Relaxed structures from a DFT study of Al on Cu's site in Cu2O (Pn-3m)

They can include metastable forms and reference structures, such as a clean host or a free molecule. Learned potentials proposed many of the starting structures, and made any amorphous part.

A periodic cell (AlCu35O18, charge +2), relaxed in HSE06:
54
Lattice="0 -4.2466 -8.4931 -8.4931 0 4.2466 -4.2466 8.4931 0" pbc="T T T"
O -3.172 1.057 -7.438
Cu -6.403 4.29 -6.468
Cu -4.335 -2.109 -6.361
Cu -6.385 0.033 -6.358
Cu -2.098 0.016 -6.363
Cu -4.248 2.13 -6.403
O -5.321 3.259 -5.422
O -1.012 -1.06 -5.331
O -5.358 -1.036 -5.264
O -9.543 3.197 -5.316
Cu -6.413 -2.164 -4.257
Cu -6.341 2.188 -4.294
Cu -4.256 4.258 -4.282
Cu -2.074 -2.099 -4.247
Cu -4.256 0.001 -4.21
Cu -8.473 0.062 -4.201
Cu -10.576 2.104 -4.25
Cu -2.134 2.114 -4.232
Cu -8.481 4.262 -4.244
O -7.547 -3.342 -3.311
O -7.376 1.134 -3.185
O -7.372 5.308 -3.204
O -3.165 1.041 -3.146
Cu -6.371 -0.011 -2.159
Cu -10.658 4.165 -2.175
Cu -8.473 6.34 -2.161
Cu -8.42 -2.143 -2.113
Cu -2.078 -0.045 -2.13
Cu -8.475 2.148 -2.107
Cu -4.261 2.106 -2.112
Cu -6.339 4.237 -2.115
Cu -4.168 6.404 -2.078
O -5.347 -1.135 -1.124
O -9.575 3.184 -1.049
O -5.319 3.153 -1.028
O -5.151 7.538 -0.943
Cu -8.5 0.015 0.026
Cu -4.335 -0.039 -0.047
Cu -2.202 2.14 0.026
Cu -4.256 4.238 0.01
Cu -8.5 4.261 -0.011
Cu -10.643 6.315 -0.035
Cu -6.308 6.379 0.004
Al -0.449 0.376 0.063
Cu -6.415 2.135 0.061
O -3.296 1.068 1.026
O -7.422 5.331 1.033
O -11.692 5.285 1.068
O -7.497 1.089 1.151
Cu -6.371 0.018 2.136
Cu -8.495 6.369 2.111
Cu -8.551 2.119 2.235
Cu -10.621 4.25 2.157
O -9.582 3.204 3.29

A periodic cell (AlCu35O18, charge +1, net moment 1 μB), relaxed in HSE06:
54
Lattice="0 -4.2466 -8.4931 -8.4931 0 4.2466 -4.2466 8.4931 0" pbc="T T T"
O -3.168 1.049 -7.414
Cu -2.09 -0.004 -6.355
Cu -6.41 0.058 -6.356
Cu -4.259 2.094 -6.36
Cu -6.441 4.302 -6.446
Cu -4.395 -2.072 -6.325
O -5.355 3.223 -5.4
O -0.99 -1.063 -5.323
O -9.558 3.195 -5.319
O -5.404 -0.997 -5.232
Cu -2.065 -2.101 -4.252
Cu -6.37 2.173 -4.271
Cu -4.279 4.24 -4.305
Cu -8.487 4.258 -4.255
Cu -6.423 -2.177 -4.249
Cu -4.268 0.014 -4.198
Cu -8.501 0.083 -4.219
Cu -10.574 2.088 -4.243
Cu -2.136 2.104 -4.219
O -7.503 -3.384 -3.306
O -7.397 1.112 -3.168
O -7.375 5.306 -3.217
O -3.163 1.029 -3.133
Cu -10.634 4.141 -2.174
Cu -8.457 6.347 -2.167
Cu -8.411 -2.169 -2.115
Cu -2.049 -0.052 -2.121
Cu -6.368 -0.013 -2.147
Cu -8.483 2.139 -2.095
Cu -4.249 2.106 -2.101
Cu -6.339 4.242 -2.126
Cu -4.151 6.395 -2.107
O -5.314 -1.118 -1.126
O -9.568 3.174 -1.028
O -5.313 3.171 -1.037
O -5.098 7.501 -0.958
Cu -10.632 6.332 -0.065
Cu -8.496 0.028 0.033
Cu -4.358 -0.002 -0.016
Cu -6.414 2.15 0.044
Cu -2.211 2.161 0.036
Cu -4.246 4.241 0.018
Cu -8.493 4.267 -0.011
Cu -6.278 6.394 0.004
Al -0.455 0.379 0.068
O -11.708 5.298 1.002
O -7.421 5.358 1.013
O -7.493 1.115 1.138
O -3.378 1.116 1.075
Cu -6.366 0.028 2.115
Cu -10.649 4.297 2.118
Cu -8.495 6.396 2.094
Cu -8.563 2.174 2.203
O -9.615 3.283 3.243

A periodic cell (AlCu35O18), relaxed in HSE06:
54
Lattice="0 -4.2466 -8.4931 -8.4931 0 4.2466 -4.2466 8.4931 0" pbc="T T T"
O -3.168 1.053 -7.386
Cu -2.088 -0.028 -6.355
Cu -6.453 4.308 -6.411
Cu -4.452 -2.021 -6.273
Cu -4.281 2.079 -6.333
O -0.972 -1.078 -5.33
O -9.573 3.189 -5.322
O -5.406 3.15 -5.342
O -5.452 -0.937 -5.191
Cu -2.053 -2.124 -4.273
Cu -8.479 4.244 -4.271
Cu -4.3 4.201 -4.332
Cu -6.421 -2.185 -4.246
Cu -4.272 0.034 -4.173
Cu -8.54 0.061 -4.239
Cu -10.585 2.077 -4.243
Cu -6.417 2.112 -4.22
Cu -2.123 2.092 -4.199
O -7.44 -3.429 -3.31
O -7.363 5.288 -3.229
O -7.439 1.037 -3.136
O -3.148 1.02 -3.111
Cu -8.451 -2.212 -2.165
Cu -10.586 4.111 -2.177
Cu -8.413 6.349 -2.171
Cu -4.118 6.365 -2.182
Cu -6.348 -0.033 -2.126
Cu -2.005 -0.033 -2.095
Cu -8.489 2.099 -2.073
Cu -4.221 2.101 -2.071
Cu -6.325 4.234 -2.134
O -5.229 -1.084 -1.123
O -9.546 3.155 -1.007
O -5.298 3.181 -1.035
O -5.033 7.439 -1.006
Cu -10.582 6.353 -0.119
Cu -8.488 0.025 0.022
Cu -4.336 0.045 0.027
Cu -6.403 2.158 0.04
Cu -4.222 4.233 0.032
Cu -8.476 4.267 -0.009
Cu -6.244 6.399 -0.004
Al -0.431 0.301 0.093
Cu -2.183 2.142 0.057
O -11.695 5.302 0.885
O -7.42 5.387 0.992
O -7.495 1.126 1.119
O -3.441 1.169 1.158
Cu -10.666 4.332 2.048
Cu -6.368 0.036 2.104
Cu -6.446 4.331 2.141
Cu -8.495 6.422 2.075
Cu -8.581 2.209 2.165
O -9.655 3.334 3.18

A periodic cell (AlCu35O18, charge +2), relaxed in DD-RSH-CAM:
54
Lattice="0 -4.2466 -8.4931 -8.4931 0 4.2466 -4.2466 8.4931 0" pbc="T T T"
O -3.175 1.063 -7.45
Cu -6.38 4.285 -6.46
Cu -4.296 -2.116 -6.374
Cu -6.384 0.02 -6.359
Cu -2.111 0.021 -6.361
Cu -4.246 2.141 -6.421
O -5.308 3.261 -5.421
O -5.337 -1.048 -5.288
O -1.035 -1.047 -5.312
O -9.541 3.201 -5.308
Cu -6.396 -2.157 -4.259
Cu -10.591 2.121 -4.253
Cu -6.34 2.186 -4.298
Cu -4.251 4.268 -4.275
Cu -2.089 -2.098 -4.238
Cu -8.472 0.046 -4.202
Cu -4.261 0.01 -4.233
Cu -2.136 2.124 -4.24
Cu -8.47 4.26 -4.24
O -7.565 -3.318 -3.311
O -7.382 1.13 -3.191
O -3.184 1.058 -3.166
O -7.381 5.313 -3.189
Cu -6.375 -0.002 -2.155
Cu -10.663 4.175 -2.177
Cu -8.49 6.341 -2.153
Cu -8.427 -2.118 -2.093
Cu -2.111 -0.042 -2.145
Cu -8.472 2.147 -2.11
Cu -4.267 2.115 -2.12
Cu -6.343 4.241 -2.108
Cu -4.176 6.413 -2.067
O -5.357 -1.128 -1.118
O -9.573 3.183 -1.059
O -5.318 3.157 -1.029
O -5.182 7.555 -0.935
Cu -8.504 0.019 0.033
Cu -4.322 -0.041 -0.049
Cu -2.166 2.115 0.022
Cu -8.509 4.25 -0.004
Cu -4.255 4.239 0.005
Cu -10.644 6.322 -0.022
Cu -6.332 6.364 0.005
Al -0.417 0.351 0.058
Cu -6.41 2.125 0.055
O -3.247 1.053 1.016
O -7.438 5.315 1.049
O -11.69 5.292 1.081
O -7.486 1.08 1.156
Cu -8.501 6.366 2.118
Cu -6.378 0.015 2.156
Cu -8.54 2.108 2.224
Cu -10.619 4.236 2.157
O -9.572 3.173 3.284

A periodic cell (AlCu35O18, charge +1, net moment 1 μB), relaxed in DD-RSH-CAM:
54
Lattice="0 -4.2466 -8.4931 -8.4931 0 4.2466 -4.2466 8.4931 0" pbc="T T T"
O -3.174 1.054 -7.408
Cu -2.091 -0.003 -6.36
Cu -4.262 2.103 -6.363
Cu -6.449 4.297 -6.429
Cu -4.379 -2.07 -6.325
Cu -6.416 0.058 -6.346
O -5.358 3.224 -5.392
O -1.003 -1.053 -5.309
O -9.555 3.195 -5.32
O -5.397 -1.007 -5.244
Cu -2.068 -2.11 -4.253
Cu -6.376 2.171 -4.268
Cu -4.282 4.244 -4.298
Cu -8.473 4.252 -4.259
Cu -6.423 -2.176 -4.25
Cu -4.281 0.019 -4.199
Cu -8.508 0.077 -4.222
Cu -10.578 2.09 -4.245
Cu -2.142 2.116 -4.217
O -7.498 -3.388 -3.309
O -7.406 1.107 -3.169
O -7.383 5.315 -3.208
O -3.174 1.035 -3.139
Cu -10.637 4.144 -2.168
Cu -8.465 6.35 -2.162
Cu -8.409 -2.165 -2.104
Cu -2.052 -0.055 -2.127
Cu -6.367 -0.007 -2.148
Cu -8.484 2.137 -2.098
Cu -4.251 2.111 -2.106
Cu -6.338 4.241 -2.134
Cu -4.149 6.396 -2.111
O -5.314 -1.11 -1.123
O -9.563 3.169 -1.035
O -5.311 3.175 -1.041
O -5.091 7.492 -0.958
Cu -10.625 6.338 -0.059
Cu -8.483 0.027 0.027
Cu -4.35 0.005 -0.013
Cu -6.412 2.144 0.035
Cu -2.216 2.171 0.029
Cu -4.236 4.24 0.013
Cu -8.506 4.269 -0.006
Cu -6.281 6.39 0.007
Al -0.42 0.34 0.067
O -11.702 5.3 1.001
O -7.428 5.352 1.02
O -7.497 1.12 1.139
O -3.36 1.122 1.079
Cu -6.369 0.024 2.112
Cu -10.649 4.295 2.116
Cu -8.497 6.396 2.093
Cu -8.559 2.175 2.2
O -9.618 3.274 3.234

A periodic cell (AlCu35O18), relaxed in DD-RSH-CAM:
54
Lattice="0 -4.2466 -8.4931 -8.4931 0 4.2466 -4.2466 8.4931 0" pbc="T T T"
O -3.168 1.049 -7.388
Cu -2.089 -0.023 -6.352
Cu -6.464 4.293 -6.392
Cu -4.448 -2.034 -6.283
Cu -6.443 0.079 -6.35
Cu -4.275 2.071 -6.327
O -0.978 -1.074 -5.326
O -9.56 3.187 -5.323
O -5.389 3.152 -5.334
O -5.447 -0.953 -5.202
Cu -6.419 -2.196 -4.25
Cu -2.054 -2.121 -4.267
Cu -8.481 4.246 -4.263
Cu -4.293 4.205 -4.315
Cu -4.28 0.028 -4.179
Cu -8.537 0.073 -4.24
Cu -10.581 2.077 -4.245
Cu -6.407 2.115 -4.22
Cu -2.127 2.095 -4.207
O -7.456 -3.431 -3.315
O -7.362 5.29 -3.224
O -7.434 1.044 -3.138
O -3.159 1.025 -3.124
Cu -10.589 4.11 -2.187
Cu -8.42 6.349 -2.172
Cu -4.119 6.38 -2.17
Cu -8.432 -2.21 -2.144
Cu -6.348 -0.033 -2.133
Cu -2.005 -0.036 -2.118
Cu -8.489 2.098 -2.073
Cu -4.227 2.103 -2.078
Cu -6.32 4.236 -2.135
O -5.24 -1.088 -1.125
O -9.546 3.156 -1.014
O -5.297 3.182 -1.035
O -5.04 7.455 -0.995
Cu -10.585 6.348 -0.111
Cu -8.492 0.028 0.02
Cu -4.346 0.043 0.026
Cu -6.402 2.156 0.04
Cu -2.225 2.187 0.05
Cu -4.229 4.241 0.031
Cu -8.479 4.267 -0.014
Cu -6.241 6.391 0.002
Al -0.412 0.291 0.087
O -11.694 5.308 0.905
O -7.422 5.376 0.996
O -7.495 1.122 1.116
O -3.431 1.16 1.152
Cu -6.358 0.032 2.097
Cu -10.662 4.333 2.059
Cu -8.49 6.415 2.077
Cu -8.579 2.21 2.156
O -9.645 3.333 3.182
